Relaxed structures: MnFe5Ni6

The amount of Pt in MnFe5Ni6 was varied, by putting it in place of one Ni atom (site 2 of 3) in cells of 24 and 12 atoms. In each cell the atoms and the lattice relaxed.

Pt substituting for Ni (site 2 of 3) in MnFe5Ni6 (P4/mmm), 8.33% Pt, spin-polarized, relaxed in PBEsol:
24
Lattice="-2.4835 2.4835 0 -2.4835 -2.4835 0 2.4835 0 21.3218" pbc="T T T"
Mn -2.483 0 0.108
Mn 0 0 0.108
Ni -1.242 1.242 1.842
Ni -1.242 -1.242 1.852
Fe -2.483 0 3.619
Fe 0 0 3.619
Ni -1.242 -1.242 5.371
Ni -1.242 1.242 5.371
Fe -2.483 0 7.127
Fe 0 0 7.127
Ni -1.242 -1.242 8.884
Ni -1.242 1.242 8.883
Fe -2.483 0 10.639
Fe 0 0 10.639
Ni -1.242 -1.242 12.393
Ni -1.242 1.242 12.394
Fe -2.483 0 14.15
Fe 0 0 14.15
Ni -1.242 -1.242 15.908
Ni -1.242 1.242 15.91
Fe -2.483 0 17.656
Fe 0 0 17.656
Pt -1.242 -1.242 19.58
Ni -1.242 1.242 19.554

Pt substituting for Ni (site 2 of 3) in MnFe5Ni6 (P4/mmm), 16.7% Pt, spin-polarized, relaxed in PBEsol:
12
Lattice="2.5286 0 0 0 2.5286 0 0 0 21.1301" pbc="T T T"
Mn 0 0 0.184
Ni 1.264 1.264 1.896
Fe 0 0 3.633
Ni 1.264 1.264 5.355
Fe 0 0 7.078
Ni 1.264 1.264 8.802
Fe 0 0 10.525
Ni 1.264 1.264 12.247
Fe 0 0 13.973
Ni 1.264 1.264 15.699
Fe 0 0 17.415
Pt 1.264 1.264 19.409
